Relaxed structures: CuGaSe2

In CuGaSe2, one Ga atom in 8 was replaced by Al or Si. All runs used one cell of 32 atoms, in which the atoms and the lattice relaxed.

Al substituting for Ga in CuGaSe2 (I-42d), 1 in 8, relaxed in r2SCAN (VASP):
{"group": "I-4", "cell": {"a": 7.936, "c": 22.168}, "sites": [["Al", "2a", 0, 0, 0], ["Cu", "4e", 0, 0, 0.2503], ["Cu", "4f", 0, 0.5, 0.0003], ["Cu", "8g", 0.2495, 0.7504, 0.1248], ["Ga", "2b", 0, 0, 0.5], ["Ga", "2c", 0, 0.5, 0.25], ["Ga", "2d", 0, 0.5, 0.75], ["Ga", "8g", 0.2497, 0.7498, 0.375], ["Se", "8g", 0.0005, 0.2493, 0.9382], ["Se", "8g", 0.0018, 0.7519, 0.1876], ["Se", "8g", 0.0019, 0.7514, 0.6873], ["Se", "8g", 0.002, 0.2517, 0.4375]]}

Al substituting for Ga in CuGaSe2 (I-42d), 1 in 8, relaxed in PBEsol (VASP):
{"group": "I-4", "cell": {"a": 7.89, "c": 22.115}, "sites": [["Al", "2a", 0, 0, 0], ["Cu", "4e", 0, 0, 0.2503], ["Cu", "4f", 0, 0.5, 0.0005], ["Cu", "8g", 0.2493, 0.2495, 0.8753], ["Ga", "2b", 0, 0, 0.5], ["Ga", "2c", 0, 0.5, 0.25], ["Ga", "2d", 0, 0.5, 0.75], ["Ga", "8g", 0.2496, 0.7499, 0.3749], ["Se", "8g", 0.0024, 0.252, 0.9381], ["Se", "8g", 0.0038, 0.754, 0.1876], ["Se", "8g", 0.004, 0.2536, 0.4374], ["Se", "8g", 0.0041, 0.7534, 0.6873]]}

Si substituting for Ga in CuGaSe2 (I-42d), 1 in 8, relaxed in r2SCAN (VASP):
{"group": "I-4", "cell": {"a": 7.946, "c": 22.246}, "sites": [["Cu", "4e", 0, 0, 0.2496], ["Cu", "4f", 0, 0.5, 0.0004], ["Cu", "8g", 0.2482, 0.2483, 0.8756], ["Ga", "2b", 0, 0, 0.5], ["Ga", "2c", 0, 0.5, 0.25], ["Ga", "2d", 0, 0.5, 0.75], ["Ga", "8g", 0.2465, 0.2485, 0.6258], ["Se", "8g", 0.0001, 0.7455, 0.9377], ["Se", "8g", 0.0005, 0.7515, 0.1872], ["Se", "8g", 0.0019, 0.2512, 0.4374], ["Se", "8g", 0.0052, 0.7527, 0.6881], ["Si", "2a", 0, 0, 0]]}

Si substituting for Ga in CuGaSe2 (I-42d), 1 in 8, relaxed in PBEsol (VASP):
{"group": "I-4", "cell": {"a": 7.899, "c": 22.175}, "sites": [["Cu", "4e", 0, 0, 0.2497], ["Cu", "4f", 0, 0.5, 0.001], ["Cu", "8g", 0.2479, 0.2481, 0.8759], ["Ga", "2b", 0, 0, 0.5], ["Ga", "2c", 0, 0.5, 0.25], ["Ga", "2d", 0, 0.5, 0.75], ["Ga", "8g", 0.247, 0.2485, 0.6259], ["Se", "8g", 0.0015, 0.2555, 0.9381], ["Se", "8g", 0.003, 0.7539, 0.1872], ["Se", "8g", 0.0038, 0.253, 0.4373], ["Se", "8g", 0.0075, 0.7543, 0.6879], ["Si", "2a", 0, 0, 0]]}
